Tm4Mn3Al16 (P4/mmm)

The starting structure is that of Gd4Co3Ga16 (P4/mmm), with Gd replaced by Tm, Co replaced by Mn, and Ga replaced by Al.

VASP relaxed the atoms and the lattice in PBE, with PBE PAW potentials (Al, Mn_pv, Tm_3), a 520 eV cutoff, Gaussian smearing of 0.1 eV and 5×5×3 k-points along the computed cell's own vectors. The spins are collinear and spin–orbit coupling is left out, so no moment has an orbital part. An atom's moment is the part within a sphere round it, so the atoms' moments needn't add up to the cell's. In a test, such moments on V to Ni lay typically 0.2 to 0.4 μB from measured ordered moments. In a test, a search of spin orders like the one below ended with antiparallel spins for three in four known antiferromagnets, and with parallel ones for seven in eight ferromagnets.

Computing times, on virtual CPUs of a shared server
Method | k-points | Work | Runs | Total CPU time
PBE (VASP) | 5×5×3 | 1 cell of 23 atoms, relaxed | 4 | 1.7 h
A total includes any relaxation, mostly from another method's geometry, and further runs for band edges, spin states, other properties or references, whose cells and meshes can differ.

The 4f electrons of Tm are frozen in the core, as in Tm³⁺, so no computed moment includes theirs. By Hund's rules the free ion has 7 μB, from spin and orbit together, and a crystal's field can lower that. The PBE formation energy is against the pure elements, each relaxed by the same method, and has no fitted corrections. In a test on known compounds, such values lay typically 0.05 eV per atom from measured enthalpies, and over 0.18 in one case of ten. It doesn't show whether the crystal is stable against other compounds.

The crystal is tetragonal (P4/mmm). Its 23-atom cell in POSCAR format:
Tm4Mn3Al16
1.0
6.0484 0 0
0 6.0484 0
0 0 11.2603
Al Mn Tm
16 3 4
Direct
0.5 0.5 0.2137
0.5 0.5 0.7863
0 0 0.8068
0 0 0.1932
0.779 0.779 0
0.221 0.221 0
0.221 0.779 0
0.779 0.221 0
0.7505 0.7505 0.6201
0.2495 0.2495 0.6201
0.2495 0.7505 0.3799
0.7505 0.2495 0.3799
0.2495 0.2495 0.3799
0.7505 0.7505 0.3799
0.2495 0.7505 0.6201
0.7505 0.2495 0.6201
0.5 0.5 0
0.5 0 0.5
0 0.5 0.5
0 0.5 0.812
0 0.5 0.188
0.5 0 0.188
0.5 0 0.812

Spin moments in μB, without the 4f electrons of Tm, in the same order of atoms:
PBE: 0.00 0.00 0.00 0.00 −0.01 −0.01 −0.01 −0.01 −0.01 −0.01 −0.01 −0.01 −0.01 −0.01 −0.01 −0.01 1.51 1.87 1.87 −0.04 −0.04 −0.04 −0.04

Property | Method and value
Net spin moment of the 23-atom cell, without the 4f electrons of Tm | PBE gives 5.11 μB
Formation energy | PBE gives −0.323 eV/atom
Volume | PBE gives 17.91 Å³ per atom

In PBE the state given has parallel spins, and no gap or one of under 0.1 eV. Its spins started with sizes of 4 μB on Mn. The crystal was first relaxed from a start with parallel spins, and two other patterns of signs were then tried at that geometry. The first state is the one given. The nearest other had antiparallel spins that don't cancel, with a net moment of 1.74 μB for this cell, and lay 2 meV per atom of Mn above it. So small a difference leaves the true order open. The relaxation kept the symmetry of the atoms and their starting spins. Any distortions of under 0.02 Å were then averaged out.